Relaxed structures: Ta

In pure Ta, a fraction x of the Ta atoms was replaced by In. Every composition used one cell of 8 atoms, and the atoms and the lattice relaxed.

Ta3In5 (Im-3m), unstable to distortion according to a learned potential, relaxed in PBEsol (GPAW):
{"group": "Im-3m", "cell": {"a": 6.796}, "sites": [["In", "2a", 0, 0, 0], ["In", "8c", 0.25, 0.25, 0.25], ["Ta", "6b", 0, 0, 0.5]]}

TaIn3 (P4/mmm), relaxed in PBEsol (GPAW):
{"group": "P4/mmm", "cell": {"a": 5.285, "c": 3.034}, "sites": [["In", "1a", 0, 0, 0], ["In", "2e", 0, 0.5, 0.5], ["Ta", "1c", 0.5, 0.5, 0]]}
